Trigonal Au4In2Sn from first principles

The starting structure is a calculated one from the Alexandria database (agm003452140).

The geometry is from PBEsol (VASP, 500 eV cutoff) under symmetry constraints.

Computing times, on virtual CPUs of a shared Intel Xeon server
Method | k-points | One run
PBEsol (VASP) | 12×12×12 | 2.6 min on 6 CPUs
r2SCAN (VASP) | 12×12×12 | 5.1 min on 12 CPUs
rMS-RPBEl (VASP) | 12×12×12 | 4.3 min on 6 CPUs
One run is the wall time to compute the 7-atom cell from scratch, at fixed geometry with those k-points, plus any analysis of its bands, orbitals and charges, which differs between methods.

A machine-learned potential finds that this structure, once disturbed, distorts and gains at least 53 meV per atom. The density of states is a broadened average over interpolated bands, and can be 20% or more from the value at the Fermi level itself.

Method | Formation energy (eV/atom) | Volume per atom (Å³) | Density of states at E_F (states/eV per atom)
PBEsol | −0.098 | 20.93 | 0.31

It has no band gap in PBEsol. The machine-learned potential PET-OMat-S has no result, as it relaxes the parent to another structure.

The crystal is trigonal (R-3m). Its primitive cell in extended XYZ format, in Å:
7
Lattice="1.7642 3.0558 0 -1.7642 3.0558 0 0 -2.0372 13.5852" pbc="T T T"
In 0 0 9.632
In 0 4.074 3.953
Sn 0 0 0
Au 0 0 5.849
Au 0 4.074 7.736
Au 0 2.037 1.977
Au 0 2.037 11.608